Relaxed structures: Ge3N4

One point defect at a time was put into Ge3N4: N vacancy (site 2 of 4); N vacancy (site 3 of 4). The perfect cell has 28 atoms. Its lattice was held, and the atoms relaxed.

A neutral N vacancy (site 2 of 4) in Ge3N4 (P31c), 28-atom cell, spin-polarized, relaxed in r2SCAN:
{"group": "P3", "cell": {"a": 8.214, "c": 5.94}, "sites": [["Ge", "3d", 0.0831, 0.5678, 0.3051], ["Ge", "3d", 0.0858, 0.2426, 0.0088], ["Ge", "3d", 0.2554, 0.0896, 0.5086], ["Ge", "3d", 0.5147, 0.433, 0.8068], ["N", "1a", 0, 0, 0.509], ["N", "1b", "1/3", "2/3", 0.3712], ["N", "1c", "2/3", "1/3", 0.8695], ["N", "3d", 0.0041, 0.3157, 0.2615], ["N", "3d", 0.0513, 0.654, 0.0307], ["N", "3d", 0.3154, 0.0033, 0.763], ["N", "3d", 0.3934, 0.3473, 0.5324]]}

A neutral N vacancy (site 2 of 4) in Ge3N4 (P31c), 28-atom cell, spin-polarized, relaxed in PBEsol:
{"group": "P3", "cell": {"a": 8.23, "c": 5.952}, "sites": [["Ge", "3d", 0.0833, 0.5688, 0.3052], ["Ge", "3d", 0.085, 0.2412, 0.0085], ["Ge", "3d", 0.2556, 0.0892, 0.5081], ["Ge", "3d", 0.5144, 0.4322, 0.807], ["N", "1a", 0, 0, 0.5086], ["N", "1b", "1/3", "2/3", 0.372], ["N", "1c", "2/3", "1/3", 0.8713], ["N", "3d", 0.005, 0.3164, 0.2611], ["N", "3d", 0.0501, 0.6548, 0.0311], ["N", "3d", 0.3155, 0.0028, 0.7625], ["N", "3d", 0.3926, 0.3469, 0.5329]]}

A neutral N vacancy (site 3 of 4) in Ge3N4 (P31c), 28-atom cell, spin-polarized, relaxed in r2SCAN:
27
Lattice="0 0 5.9399 -4.1072 7.1138 0 -4.1072 -7.1138 0" pbc="T T T"
N -8.184 0.034 0.047
N -4.101 -2.366 0.809
Ge -2.684 -3.491 1.124
Ge -5.765 -3.058 1.174
Ge -3.864 -0.579 1.174
N -1.321 -2.284 1.404
N -5.598 0.017 1.405
N -1.321 2.258 1.424
N -2.88 -4.465 2.698
N -6.402 -2.433 2.787
N -3.006 -0.326 2.812
Ge -4.475 -5.391 2.909
Ge -6.496 -0.6 2.909
Ge -1.453 -1.363 3
N -4.162 7.01 2.996
N -4.101 2.454 3.764
Ge -5.792 3.183 4.015
Ge -3.878 0.636 4.129
Ge -2.631 3.496 4.148
N -5.603 0.048 4.366
N -1.315 2.234 4.383
N -3.005 0.306 5.738
N -6.432 2.518 5.653
N -2.833 4.386 5.746
Ge -6.469 0.668 5.863
Ge -1.391 1.182 5.895
Ge -4.446 5.32 5.864
